Crystal record: NaMgScI6 (P312)

This crystal was built from KMgBiI6 (P312) by replacing K by Na, then replacing Bi by Sc.

Method
Structure relaxed by PBEsol in the program VASP. Also run on that structure: the hybrid HSE06 (VASP) and MN15-L (VASP). Relaxed separately: the machine-learned potential SevenNet-l3i5+D3(BJ).

Computing times, on virtual CPUs of a shared Intel Xeon server
Method | k-points | One run
PBEsol (VASP) | 4×4×4 | 2 min on 1 CPU
MN15-L (VASP) | 4×4×4 | 14 min on 2 CPUs
HSE06 (VASP) | 2×2×2 | 1.7 min on 4 CPUs
DD-r2SCANH (VASP) | 2×2×2 | 1.8 min on 4 CPUs
SevenNet-l3i5+D3(BJ) | n/a | under 1 s on 1 CPU
One run is the wall time to compute the 9-atom cell from scratch, at fixed geometry with those k-points, plus any analysis of its bands, orbitals and charges, which differs between methods. One run of DD-r2SCANH (VASP) leaves out the run for its permittivity.

Spin-orbit coupling is left out of the properties listed below, though the crystal holds I. The formation energy's elemental references include the I2 molecule. MN15-L is a nonseparable meta-GGA of the Minnesota family, fitted mostly to molecules. MN15-L typically makes a semiconductor's gap 0.5 eV too narrow.

Structure
The crystal is trigonal (P312). Its primitive cell in POSCAR format:
NaMgScI6
1.0
-3.6638 -6.3459 0
7.3276 0 0
0 0 6.9874
Mg Na I Sc
1 1 6 1
Direct
0.6667 0.3333 0.5
0 0 0
0.3567 0.9969 0.263
0.0031 0.3598 0.263
0.6402 0.6433 0.263
0.0031 0.6433 0.737
0.6402 0.9969 0.737
0.3567 0.3598 0.737
0.3333 0.6667 0.5

Na has 6 I at 3.20 Å; Mg has 6 I at 2.89 Å; Sc has 6 I at 2.87 Å.

Stability
At 0 K, PBEsol finds no imaginary vibration at the zone centre.

Properties
Property | Method and value
Band gap (eV) | PBEsol gives 2.21, HSE06 gives 3.40, MN15-L gives 2.96
Formation energy (eV/atom) | PBEsol gives −1.373, SevenNet-l3i5+D3(BJ) gives −1.462
Volume per atom (Å³) | PBEsol gives 36.10, SevenNet-l3i5+D3(BJ) gives 35.69
Mean static permittivity | PBEsol gives 9.1
Bulk modulus (GPa) | PBEsol gives 16, SevenNet-l3i5+D3(BJ) gives 22
Harmonic-mean hole mass (m_e) | MN15-L gives 1.12
Mean electronic permittivity | PBEsol gives 4.60

In PBEsol the gap is direct; the valence edge is mainly I p; the conduction edge is mainly Sc d.